Computed properties of Hg2PbSnS4 (Cmmm)

Hg2PbSnS4 was derived from Pb3SnTe4 (Cmmm; itself made from PbTe by substitution) by replacing Te by S, then replacing 66.7% of the Pb by Hg in an ordered pattern.

How was it computed?
Structure relaxed by PBEsol in a DFT program. Relaxed separately: the machine-learned potential SevenNet-0 and r2SCAN.

Computing times, on virtual CPUs of a shared Intel Xeon (Granite Rapids) server
Method | k-points | One run
PBEsol | 6×6×10 | 1.9 min on 1 CPU
r2SCAN | 6×6×10 | 2.3 min on 1 CPU
HSE06 | 3×3×6 | 1.7 min on 4 CPUs
SevenNet-0 | n/a | under 1 s on 1 CPU
One run is the wall time to compute the 8-atom cell from scratch, at fixed geometry with those k-points, plus any analysis of its bands, orbitals and charges, which differs between methods.

A machine-learned potential finds that this structure, once disturbed, distorts and gains at least 62 meV per atom. The density of states is a broadened average over interpolated bands, and can be 20% or more from the value at the Fermi level itself. The formation energy's elemental references include the S8 molecule.

Where are the atoms?
data_Hg2PbSnS4
_symmetry_space_group_name_H-M 'Cmmm'
_symmetry_Int_Tables_number 65
_cell_length_a 7.954
_cell_length_b 11.235
_cell_length_c 3.983
_cell_angle_alpha 90
_cell_angle_beta 90
_cell_angle_gamma 90
loop_
_atom_site_label
_atom_site_fract_x
_atom_site_fract_y
_atom_site_fract_z
Sn1 0 0.5 0.5
S1 0.2592 0 0
S2 0 0.2547 0.5
Hg1 0.25 0.25 0
Pb1 0 0 0.5

What does the calculation predict?
Property | Method and value
Formation energy (eV/atom) | PBEsol gives −0.297, SevenNet-0 gives −0.198
Volume per atom (Å³) | PBEsol gives 22.24, SevenNet-0 gives 23.78, r2SCAN gives 23.03
Density of states within 0.4 eV of E_F (states/eV per atom) | PBEsol gives 0.25, r2SCAN gives 0.23

It has no band gap in PBEsol.

What is known of its stability?
At 0 K, PBEsol finds no imaginary vibration at the zone centre, though SevenNet-0 finds it unstable, with imaginary vibration at the zone centre (down to 144i cm⁻¹).